Relaxed structures: Cd2HgS3

One point defect at a time was put into Cd2HgS3: Cd vacancy (site 2 of 2); Hg-on-Cd antisite (site 2 of 2). The perfect cell has 24 atoms. Its lattice was held, and the atoms relaxed.

A neutral Cd vacancy (site 2 of 2) in Cd2HgS3 (P3m1), 24-atom cell, spin-polarized, relaxed in r2SCAN (VASP):
{"group": "P3m1", "cell": {"a": 8.351, "c": 10.207}, "sites": [["Cd", "1c", "2/3", "1/3", 0.6678], ["Cd", "3d", 0.0047, 0.5023, 0.3377], ["Cd", "3d", 0.1667, 0.3333, 0.6588], ["Hg", "1b", "1/3", "2/3", 0.001], ["Hg", "3d", 0.3165, 0.1583, 0.0019], ["S", "1a", 0, 0, 0.1034], ["S", "1b", "1/3", "2/3", 0.7476], ["S", "1c", "2/3", "1/3", 0.4164], ["S", "3d", 0.1645, 0.3289, 0.4121], ["S", "3d", 0.3313, 0.1656, 0.7492], ["S", "3d", 0.5014, 0.0028, 0.0832]]}

A neutral Cd vacancy (site 2 of 2) in Cd2HgS3 (P3m1), 24-atom cell, spin-polarized, relaxed in PBEsol (VASP):
{"group": "P3m1", "cell": {"a": 8.281, "c": 10.12}, "sites": [["Cd", "1c", "2/3", "1/3", 0.6663], ["Cd", "3d", 0.0091, 0.5045, 0.3406], ["Cd", "3d", 0.1666, 0.3332, 0.6567], ["Hg", "1b", "1/3", "2/3", 0.9999], ["Hg", "3d", 0.3178, 0.1589, 0.0024], ["S", "1a", 0, 0, 0.1044], ["S", "1b", "1/3", "2/3", 0.7468], ["S", "1c", "2/3", "1/3", 0.4152], ["S", "3d", 0.1607, 0.3215, 0.4103], ["S", "3d", 0.3312, 0.1656, 0.7495], ["S", "3d", 0.5011, 0.0022, 0.0847]]}

A neutral Hg-on-Cd antisite (site 2 of 2) in Cd2HgS3 (P3m1), 24-atom cell, relaxed in r2SCAN (VASP):
{"group": "P3m1", "cell": {"a": 8.351, "c": 10.207}, "sites": [["Cd", "1c", "2/3", "1/3", 0.6664], ["Cd", "3d", 0.1668, 0.3336, 0.6672], ["Cd", "3d", 0.5005, 0.0009, 0.3341], ["Hg", "1a", 0, 0, 0.3367], ["Hg", "1b", "1/3", "2/3", 0], ["Hg", "3d", 0.3331, 0.1666, 0.9986], ["S", "1a", 0, 0, 0.0843], ["S", "1b", "1/3", "2/3", 0.7484], ["S", "1c", "2/3", "1/3", 0.4164], ["S", "3d", 0.1682, 0.3364, 0.4173], ["S", "3d", 0.3334, 0.1667, 0.7472], ["S", "3d", 0.5002, 0.0004, 0.0848]]}

A neutral Hg-on-Cd antisite (site 2 of 2) in Cd2HgS3 (P3m1), 24-atom cell, relaxed in PBEsol (VASP):
{"group": "P3m1", "cell": {"a": 8.281, "c": 10.12}, "sites": [["Cd", "1c", "2/3", "1/3", 0.6662], ["Cd", "3d", 0.1668, 0.3336, 0.6671], ["Cd", "3d", 0.5003, 0.0007, 0.3343], ["Hg", "1a", 0, 0, 0.3357], ["Hg", "1b", "1/3", "2/3", 0.0001], ["Hg", "3d", 0.3335, 0.1667, 0.9988], ["S", "1a", 0, 0, 0.0839], ["S", "1b", "1/3", "2/3", 0.7486], ["S", "1c", "2/3", "1/3", 0.4163], ["S", "3d", 0.168, 0.3359, 0.4173], ["S", "3d", 0.3335, 0.1667, 0.7474], ["S", "3d", 0.5002, 0.0003, 0.0849]]}
